Relaxed structures: Sr2TiNbO6

In Sr2TiNbO6, every Sr atom was replaced by Ca, Ba or Pb. Each began in the structure of Sr2TiNbO6, and the atoms and the lattice relaxed within its symmetry.

Sr2TiNbO6 (P4/mmm), unstable to distortion according to a learned potential, relaxed in SCAN (VASP):
{"group": "P4/mmm", "cell": {"a": 3.975, "c": 7.943}, "sites": [["Nb", "1d", 0.5, 0.5, 0.5], ["O", "2e", 0, 0.5, 0.5], ["O", "2f", 0, 0.5, 0], ["O", "2h", 0.5, 0.5, 0.2486], ["Sr", "2g", 0, 0, 0.2352], ["Ti", "1c", 0.5, 0.5, 0]]}

Ca2TiNbO6 (P4/mmm), unstable to distortion according to a learned potential, relaxed in r2SCAN (VASP):
{"group": "P4/mmm", "cell": {"a": 3.934, "c": 7.869}, "sites": [["Ca", "2g", 0, 0, 0.2262], ["Nb", "1d", 0.5, 0.5, 0.5], ["O", "2e", 0, 0.5, 0.5], ["O", "2f", 0, 0.5, 0], ["O", "2h", 0.5, 0.5, 0.2473], ["Ti", "1c", 0.5, 0.5, 0]]}

Ca2TiNbO6 (P4/mmm), unstable to distortion according to a learned potential, relaxed in SCAN (VASP):
{"group": "P4/mmm", "cell": {"a": 3.927, "c": 7.859}, "sites": [["Ca", "2g", 0, 0, 0.2265], ["Nb", "1d", 0.5, 0.5, 0.5], ["O", "2e", 0, 0.5, 0.5], ["O", "2f", 0, 0.5, 0], ["O", "2h", 0.5, 0.5, 0.2474], ["Ti", "1c", 0.5, 0.5, 0]]}

Ba2TiNbO6 (P4/mmm), relaxed in SCAN (VASP):
{"group": "P4/mmm", "cell": {"a": 4.049, "c": 8.091}, "sites": [["Ba", "2g", 0, 0, 0.2399], ["Nb", "1d", 0.5, 0.5, 0.5], ["O", "2e", 0, 0.5, 0.5], ["O", "2f", 0, 0.5, 0], ["O", "2h", 0.5, 0.5, 0.2503], ["Ti", "1c", 0.5, 0.5, 0]]}

Pb2TiNbO6 (P4/mmm), relaxed in SCAN (VASP):
{"group": "P4/mmm", "cell": {"a": 3.997, "c": 7.99}, "sites": [["Nb", "1d", 0.5, 0.5, 0.5], ["O", "2e", 0, 0.5, 0.5], ["O", "2f", 0, 0.5, 0], ["O", "2h", 0.5, 0.5, 0.2478], ["Pb", "2g", 0, 0, 0.2312], ["Ti", "1c", 0.5, 0.5, 0]]}

Ca2TiNbO6 (P4/mmm), held on the lattice of Sr2TiNbO6, relaxed in r2SCAN (VASP):
{"group": "P4/mmm", "cell": {"a": 3.982, "c": 7.954}, "sites": [["Ca", "2g", 0, 0, 0.2249], ["Nb", "1d", 0.5, 0.5, 0.5], ["O", "2e", 0, 0.5, 0.5], ["O", "2f", 0, 0.5, 0], ["O", "2h", 0.5, 0.5, 0.2477], ["Ti", "1c", 0.5, 0.5, 0]]}

Ca2TiNbO6 (P4/mmm), held on the lattice of Sr2TiNbO6, relaxed in PBEsol (VASP):
{"group": "P4/mmm", "cell": {"a": 3.963, "c": 7.916}, "sites": [["Ca", "2g", 0, 0, 0.2234], ["Nb", "1d", 0.5, 0.5, 0.5], ["O", "2e", 0, 0.5, 0.5], ["O", "2f", 0, 0.5, 0], ["O", "2h", 0.5, 0.5, 0.2475], ["Ti", "1c", 0.5, 0.5, 0]]}

Ca2TiNbO6 (P4/mmm), held on the lattice of Sr2TiNbO6, relaxed in SCAN (VASP):
{"group": "P4/mmm", "cell": {"a": 3.975, "c": 7.943}, "sites": [["Ca", "2g", 0, 0, 0.2258], ["Nb", "1d", 0.5, 0.5, 0.5], ["O", "2e", 0, 0.5, 0.5], ["O", "2f", 0, 0.5, 0], ["O", "2h", 0.5, 0.5, 0.2477], ["Ti", "1c", 0.5, 0.5, 0]]}
